NbMo2Ru9 (P-3m1)

This crystal was modelled from NbRu3 (Pm-3m) by replacing 66.7% of the Nb by Mo in an ordered pattern.

How was it computed?
The geometry is from r2SCAN (our DFT code, 500 eV cutoff) under symmetry constraints. Values from the hybrid HSE06 (our DFT code) and PBEsol (our DFT code) follow a separate relaxation.

Computing times, on virtual CPUs of a shared AMD EPYC server
Method | k-points | One run
r2SCAN (our DFT code) | 7×7×5 | 45 s on 1 CPU
PBEsol (our DFT code) | 7×7×5 | 39 s on 1 CPU
r2SCAN-L (VASP) | 7×7×5 | not given
r2SCAN+rVV10 (our DFT code) | 7×7×5 | 37 s on 1 CPU
HSE06 (our DFT code) | 7×7×5 | 58 s on 8 CPUs
One run is the wall time to compute the 12-atom cell from scratch, at fixed geometry with those k-points, plus any analysis of its bands, orbitals and charges, which differs between methods.

HSE06 tends to make a metal's bands too wide and its moments too large, so a GGA is often nearer to measurement. The density of states is a broadened average over interpolated bands, and can be 20% or more from the value at the Fermi level itself.

Where are the atoms?
data_NbMo2Ru9
_symmetry_space_group_name_H-M 'P-3m1'
_symmetry_Int_Tables_number 164
_cell_length_a 5.434
_cell_length_b 5.434
_cell_length_c 6.655
_cell_angle_alpha 90
_cell_angle_beta 90
_cell_angle_gamma 120
loop_
_atom_site_label
_atom_site_fract_x
_atom_site_fract_y
_atom_site_fract_z
Mo1 0.3333 0.6667 0.1687
Nb1 0 0 0.5
Ru1 0.3376 0.1688 0.1627
Ru2 0 0.5 0.5

What does the calculation predict?
Property | Method and value
Formation energy (eV/atom) | r2SCAN gives −0.049, HSE06 gives −0.065, PBEsol gives −0.043
Volume per atom (Å³) | r2SCAN gives 14.18, HSE06 gives 13.91, PBEsol gives 13.97
Bulk modulus (GPa) | PBEsol gives 315
Density of states within 0.4 eV of E_F (states/eV per atom) | r2SCAN gives 0.96, HSE06 gives 0.78, PBEsol gives 0.98
Shear modulus (GPa) | PBEsol gives 167

It has no band gap in r2SCAN, and the states at the Fermi level are mainly Ru d. It has none in HSE06 either. The machine-learned potential SevenNet-0 disagrees on the shear modulus, giving 42 GPa.

What is known of its stability?
At 0 K, r2SCAN finds no imaginary vibration at the zone centre. Its r2SCAN energy of mixing from NbRu3 and MoRu3 in the Pm-3m structure is −3 meV/atom.